Relaxed structures: SnSi7

A uniaxial stress strained SnSi7 along [1-100]. Positive strain is tensile. The atoms and the rest of the lattice relaxed, so that the only stress is the imposed one.

SnSi7 (P3m1), relaxed in AM05 (VASP):
{"group": "P3m1", "cell": {"a": 3.917, "c": 13.001}, "sites": [["Si", "1a", 0, 0, 0.2666], ["Si", "1a", 0, 0, 0.7865], ["Si", "1a", 0, 0, 0.9689], ["Si", "1c", "2/3", "1/3", 0.0268], ["Si", "1c", "2/3", "1/3", 0.2093], ["Si", "1c", "2/3", "1/3", 0.5478], ["Si", "1c", "2/3", "1/3", 0.7284], ["Sn", "1a", 0, 0, 0.4657]]}

SnSi7 (P3m1), -0.8% uniaxial strain along [1-100], relaxed in r2SCAN (VASP):
{"group": "Cm", "cell": {"a": 6.74, "b": 3.934, "c": 13.048, "beta": 90.02}, "sites": [["Si", "2a", 0.0006, 0, 0.7863], ["Si", "2a", 0.0006, 0, 0.2674], ["Si", "2a", 0.0006, 0, 0.9683], ["Si", "2a", 0.1657, 0.5, 0.5476], ["Si", "2a", 0.1661, 0.5, 0.7276], ["Si", "2a", 0.1661, 0.5, 0.0272], ["Si", "2a", 0.1662, 0.5, 0.2094], ["Sn", "2a", 0.0008, 0, 0.4662]]}

SnSi7 (P3m1), -0.8% uniaxial strain along [1-100], relaxed in PBEsol (Quantum ESPRESSO):
{"group": "Cm", "cell": {"a": 6.721, "b": 3.927, "c": 13.01, "beta": 90.02}, "sites": [["Si", "2a", 0.0007, 0, 0.2662], ["Si", "2a", 0.0008, 0, 0.9689], ["Si", "2a", 0.0008, 0, 0.7869], ["Si", "2a", 0.1654, 0.5, 0.5485], ["Si", "2a", 0.1659, 0.5, 0.2089], ["Si", "2a", 0.166, 0.5, 0.0268], ["Si", "2a", 0.1661, 0.5, 0.7288], ["Sn", "2a", 0.0009, 0, 0.4651]]}

SnSi7 (P3m1), -1.6% uniaxial strain along [1-100], relaxed in r2SCAN (VASP):
{"group": "Cm", "cell": {"a": 6.685, "b": 3.945, "c": 13.058, "beta": 90.03}, "sites": [["Si", "2a", 0.0012, 0, 0.2673], ["Si", "2a", 0.0012, 0, 0.7865], ["Si", "2a", 0.0012, 0, 0.9683], ["Si", "2a", 0.1647, 0.5, 0.5479], ["Si", "2a", 0.1656, 0.5, 0.2092], ["Si", "2a", 0.1656, 0.5, 0.7277], ["Si", "2a", 0.1656, 0.5, 0.0273], ["Sn", "2a", 0.0015, 0, 0.4659]]}

SnSi7 (P3m1), -1.6% uniaxial strain along [1-100], relaxed in PBEsol (Quantum ESPRESSO):
{"group": "Cm", "cell": {"a": 6.667, "b": 3.941, "c": 13.022, "beta": 90.04}, "sites": [["Si", "2a", 0.0013, 0, 0.2662], ["Si", "2a", 0.0016, 0, 0.787], ["Si", "2a", 0.0016, 0, 0.9688], ["Si", "2a", 0.1643, 0.5, 0.5488], ["Si", "2a", 0.1652, 0.5, 0.2088], ["Si", "2a", 0.1654, 0.5, 0.7287], ["Si", "2a", 0.1654, 0.5, 0.0269], ["Sn", "2a", 0.0018, 0, 0.4648]]}

SnSi7 (P3m1), -2.4% uniaxial strain along [1-100], relaxed in r2SCAN (VASP):
{"group": "Cm", "cell": {"a": 6.631, "b": 3.956, "c": 13.067, "beta": 90.02}, "sites": [["Si", "2a", 0.0013, 0, 0.2671], ["Si", "2a", 0.0018, 0, 0.9683], ["Si", "2a", 0.0019, 0, 0.7868], ["Si", "2a", 0.1641, 0.5, 0.5483], ["Si", "2a", 0.1646, 0.5, 0.209], ["Si", "2a", 0.165, 0.5, 0.0273], ["Si", "2a", 0.1651, 0.5, 0.7278], ["Sn", "2a", 0.0029, 0, 0.4655]]}

SnSi7 (P3m1), -2.4% uniaxial strain along [1-100], relaxed in PBEsol (Quantum ESPRESSO):
{"group": "Cm", "cell": {"a": 6.613, "b": 3.953, "c": 13.033, "beta": 90.04}, "sites": [["Si", "2a", 0.0018, 0, 0.2662], ["Si", "2a", 0.0022, 0, 0.9687], ["Si", "2a", 0.0023, 0, 0.7871], ["Si", "2a", 0.1634, 0.5, 0.549], ["Si", "2a", 0.1644, 0.5, 0.2086], ["Si", "2a", 0.1647, 0.5, 0.0269], ["Si", "2a", 0.1648, 0.5, 0.7287], ["Sn", "2a", 0.003, 0, 0.4646]]}

SnSi7 (P3m1), -2.4% uniaxial strain along [1-100], relaxed in AM05 (VASP):
{"group": "Cm", "cell": {"a": 6.621, "b": 3.957, "c": 13.033, "beta": 90.06}, "sites": [["Si", "2a", 0.002, 0, 0.2666], ["Si", "2a", 0.0022, 0, 0.787], ["Si", "2a", 0.0022, 0, 0.9687], ["Si", "2a", 0.1632, 0.5, 0.5486], ["Si", "2a", 0.1646, 0.5, 0.2089], ["Si", "2a", 0.1647, 0.5, 0.7285], ["Si", "2a", 0.1648, 0.5, 0.027], ["Sn", "2a", 0.0028, 0, 0.4649]]}

SnSi7 (P3m1), -2.4% uniaxial strain along [1-100], other dimensions held, relaxed in r2SCAN (VASP):
{"group": "Cm", "cell": {"a": 6.631, "b": 3.923, "c": 13.038, "beta": 90.0}, "sites": [["Si", "2a", 0.0014, 0, 0.2672], ["Si", "2a", 0.0015, 0, 0.9682], ["Si", "2a", 0.0015, 0, 0.7868], ["Si", "2a", 0.1642, 0.5, 0.5484], ["Si", "2a", 0.1654, 0.5, 0.2089], ["Si", "2a", 0.1654, 0.5, 0.0274], ["Si", "2a", 0.1656, 0.5, 0.7278], ["Sn", "2a", 0.0017, 0, 0.4653]]}

SnSi7 (P3m1), -2.4% uniaxial strain along [1-100], other dimensions held, relaxed in PBEsol (Quantum ESPRESSO):
{"group": "Cm", "cell": {"a": 6.613, "b": 3.912, "c": 13.0, "beta": 90.0}, "sites": [["Si", "2a", 0.0013, 0, 0.2662], ["Si", "2a", 0.0017, 0, 0.9687], ["Si", "2a", 0.0017, 0, 0.7873], ["Si", "2a", 0.1641, 0.5, 0.5493], ["Si", "2a", 0.1651, 0.5, 0.2085], ["Si", "2a", 0.1653, 0.5, 0.027], ["Si", "2a", 0.1654, 0.5, 0.7288], ["Sn", "2a", 0.0021, 0, 0.4642]]}
